Relaxed structures: Pt7Pb

Biaxial strain was applied to Pt7Pb in the (110) plane. Positive strain is tensile. The atoms and the rest of the lattice relaxed, so that the only stress is the imposed one.

Pt7Pb (Fm-3m), -2% biaxial strain in the (110) plane, relaxed in r2SCAN (VASP):
{"group": "Immm", "cell": {"a": 5.572, "b": 5.886, "c": 7.879}, "sites": [["Pb", "2c", 0, 0, 0.5], ["Pt", "2a", 0, 0, 0], ["Pt", "2b", 0, 0.5, 0.5], ["Pt", "2d", 0, 0.5, 0], ["Pt", "8k", 0.25, 0.25, 0.25]]}

Pt7Pb (Fm-3m), -2% biaxial strain in the (110) plane, relaxed in PBEsol (GPAW):
{"group": "Immm", "cell": {"a": 5.532, "b": 5.832, "c": 7.824}, "sites": [["Pb", "2c", 0, 0, 0.5], ["Pt", "2a", 0, 0, 0], ["Pt", "2b", 0, 0.5, 0.5], ["Pt", "2d", 0, 0.5, 0], ["Pt", "8k", 0.25, 0.25, 0.25]]}

Pt7Pb (Fm-3m), -1% biaxial strain in the (110) plane, relaxed in r2SCAN (VASP):
{"group": "Immm", "cell": {"a": 5.628, "b": 5.776, "c": 7.96}, "sites": [["Pb", "2c", 0, 0, 0.5], ["Pt", "2a", 0, 0, 0], ["Pt", "2b", 0, 0.5, 0.5], ["Pt", "2d", 0, 0.5, 0], ["Pt", "8k", 0.25, 0.25, 0.25]]}

Pt7Pb (Fm-3m), -1% biaxial strain in the (110) plane, relaxed in PBEsol (GPAW):
{"group": "Immm", "cell": {"a": 5.589, "b": 5.729, "c": 7.904}, "sites": [["Pb", "2c", 0, 0, 0.5], ["Pt", "2a", 0, 0, 0], ["Pt", "2b", 0, 0.5, 0.5], ["Pt", "2d", 0, 0.5, 0], ["Pt", "8k", 0.25, 0.25, 0.25]]}

Pt7Pb (Fm-3m), +1% biaxial strain in the (110) plane, relaxed in r2SCAN (VASP):
{"group": "Immm", "cell": {"a": 5.616, "b": 5.742, "c": 8.12}, "sites": [["Pb", "2c", 0, 0, 0.5], ["Pt", "2a", 0, 0, 0], ["Pt", "2b", 0, 0.5, 0.5], ["Pt", "2d", 0, 0.5, 0], ["Pt", "8k", 0.25, 0.25, 0.25]]}

Pt7Pb (Fm-3m), +1% biaxial strain in the (110) plane, relaxed in PBEsol (GPAW):
{"group": "Immm", "cell": {"a": 5.579, "b": 5.702, "c": 8.064}, "sites": [["Pb", "2c", 0, 0, 0.5], ["Pt", "2a", 0, 0, 0], ["Pt", "2b", 0, 0.5, 0.5], ["Pt", "2d", 0, 0.5, 0], ["Pt", "8k", 0.25, 0.25, 0.25]]}

Pt7Pb (Fm-3m), +2% biaxial strain in the (110) plane, relaxed in r2SCAN (VASP):
{"group": "Immm", "cell": {"a": 5.561, "b": 5.799, "c": 8.201}, "sites": [["Pb", "2c", 0, 0, 0.5], ["Pt", "2a", 0, 0, 0], ["Pt", "2b", 0, 0.5, 0.5], ["Pt", "2d", 0, 0.5, 0], ["Pt", "8k", 0.25, 0.25, 0.25]]}

Pt7Pb (Fm-3m), +2% biaxial strain in the (110) plane, relaxed in PBEsol (GPAW):
{"group": "Immm", "cell": {"a": 5.527, "b": 5.758, "c": 8.143}, "sites": [["Pb", "2c", 0, 0, 0.5], ["Pt", "2a", 0, 0, 0], ["Pt", "2b", 0, 0.5, 0.5], ["Pt", "2d", 0, 0.5, 0], ["Pt", "8k", 0.25, 0.25, 0.25]]}

Pt7Pb (Fm-3m), +2% biaxial strain in the (110) plane, other dimensions held, relaxed in r2SCAN (VASP):
{"group": "Immm", "cell": {"a": 5.685, "b": 5.799, "c": 8.201}, "sites": [["Pb", "2c", 0, 0, 0.5], ["Pt", "2a", 0, 0, 0], ["Pt", "2b", 0, 0.5, 0.5], ["Pt", "2d", 0, 0.5, 0], ["Pt", "8k", 0.25, 0.25, 0.25]]}

Pt7Pb (Fm-3m), +2% biaxial strain in the (110) plane, other dimensions held, relaxed in PBEsol (GPAW):
{"group": "Immm", "cell": {"a": 5.645, "b": 5.758, "c": 8.143}, "sites": [["Pb", "2c", 0, 0, 0.5], ["Pt", "2a", 0, 0, 0], ["Pt", "2b", 0, 0.5, 0.5], ["Pt", "2d", 0, 0.5, 0], ["Pt", "8k", 0.25, 0.25, 0.25]]}
